Crystal record: Y2Se3 (R-3c)

Y2Se3 was modelled from In2O3 (R-3c) by replacing O by Se, then replacing In by Y.

Structure relaxed by r2SCAN in the program VASP. Also run on that structure: the hybrid HSE06 (VASP). Relaxed separately: PBE (GPAW).

Computing times, on virtual CPUs of a shared server
Method | k-points | One run
r2SCAN (VASP) | 6×6×6 | not given
r2SCAN (GPAW) | 6×6×6 | 10 min on 8 CPUs
PBE (GPAW) | 6×6×6 | 4.8 min on 4 CPUs
revTPSS (VASP) | 6×6×6 | not given
HSE06 (VASP) | 3×3×3 | not given
One run is the wall time to compute the 10-atom cell from scratch, at fixed geometry with those k-points, plus any analysis of its bands, orbitals and charges, which differs between methods.

Band gap (eV): r2SCAN gives 2.41, HSE06 gives 2.89, PBE gives 1.98
Formation energy (eV/atom): r2SCAN gives −2.186, PBE gives −1.888
Volume per atom (Å³): r2SCAN gives 28.85, PBE gives 29.03
Harmonic-mean electron mass (m_e): r2SCAN gives 0.879, PBE gives 0.874

In r2SCAN the gap is indirect; the valence edge is mainly Se p; the conduction edge is mainly Y d.

At 0 K, the machine-learned potential PET-OMAD-S finds no imaginary vibration in a supercell of 80 atoms.

The crystal is trigonal (R-3c). Its primitive cell in JSON:
{"lattice_angstrom": [[0.0, -4.1424, 6.4723], [3.5874, 2.0712, 6.4723], [-3.5874, 2.0712, 6.4723]], "species": ["Se", "Se", "Se", "Se", "Se", "Se", "Y", "Y", "Y", "Y"], "fractional": [[0.0551, 0.75, 0.4449], [0.75, 0.4449, 0.0551], [0.4449, 0.0551, 0.75], [0.9449, 0.25, 0.5551], [0.5551, 0.9449, 0.25], [0.25, 0.5551, 0.9449], [0.6518, 0.6518, 0.6518], [0.8482, 0.8482, 0.8482], [0.3482, 0.3482, 0.3482], [0.1518, 0.1518, 0.1518]]}